Relaxed structures: Pd2B

Biaxial strain was applied to Pd2B in the (001) plane. Positive strain is tensile. The atoms and the rest of the lattice relaxed, so that the only stress is the imposed one.

Pd2B (Pnnm), +0.75% biaxial strain in the (001) plane, relaxed in r2SCAN (VASP):
{"group": "Pnnm", "cell": {"a": 4.755, "b": 5.171, "c": 3.129}, "sites": [["B", "2a", 0, 0, 0], ["Pd", "4g", 0.2444, 0.8435, 0.5]]}

Pd2B (Pnnm), +0.75% biaxial strain in the (001) plane, relaxed in PBEsol (Quantum ESPRESSO):
{"group": "Pnnm", "cell": {"a": 4.744, "b": 5.121, "c": 3.094}, "sites": [["B", "2a", 0, 0, 0], ["Pd", "4g", 0.2479, 0.8445, 0.5]]}

Pd2B (Pnnm), +1.5% biaxial strain in the (001) plane, relaxed in r2SCAN (VASP):
{"group": "Pnnm", "cell": {"a": 4.791, "b": 5.209, "c": 3.105}, "sites": [["B", "2a", 0, 0, 0], ["Pd", "4g", 0.2442, 0.8432, 0.5]]}

Pd2B (Pnnm), +1.5% biaxial strain in the (001) plane, relaxed in PBEsol (Quantum ESPRESSO):
{"group": "Pnnm", "cell": {"a": 4.78, "b": 5.159, "c": 3.067}, "sites": [["B", "2a", 0, 0, 0], ["Pd", "4g", 0.2482, 0.8442, 0.5]]}

Pd2B (Pnnm), +2.25% biaxial strain in the (001) plane, relaxed in r2SCAN (VASP):
{"group": "Pnnm", "cell": {"a": 4.826, "b": 5.248, "c": 3.082}, "sites": [["B", "2a", 0, 0, 0], ["Pd", "4g", 0.2439, 0.8429, 0.5]]}

Pd2B (Pnnm), +2.25% biaxial strain in the (001) plane, relaxed in PBEsol (Quantum ESPRESSO):
{"group": "Pnnm", "cell": {"a": 4.815, "b": 5.197, "c": 3.042}, "sites": [["B", "2a", 0, 0, 0], ["Pd", "4g", 0.2487, 0.8437, 0.5]]}

Pd2B (Pnnm), +2.25% biaxial strain in the (001) plane, other dimensions held, relaxed in r2SCAN (VASP):
{"group": "Pnnm", "cell": {"a": 4.826, "b": 5.248, "c": 3.154}, "sites": [["B", "2a", 0, 0, 0], ["Pd", "4g", 0.2387, 0.8412, 0.5]]}

Pd2B (Pnnm), +2.25% biaxial strain in the (001) plane, other dimensions held, relaxed in PBEsol (Quantum ESPRESSO):
{"group": "Pnnm", "cell": {"a": 4.815, "b": 5.197, "c": 3.121}, "sites": [["B", "2a", 0, 0, 0], ["Pd", "4g", 0.2429, 0.8424, 0.5]]}
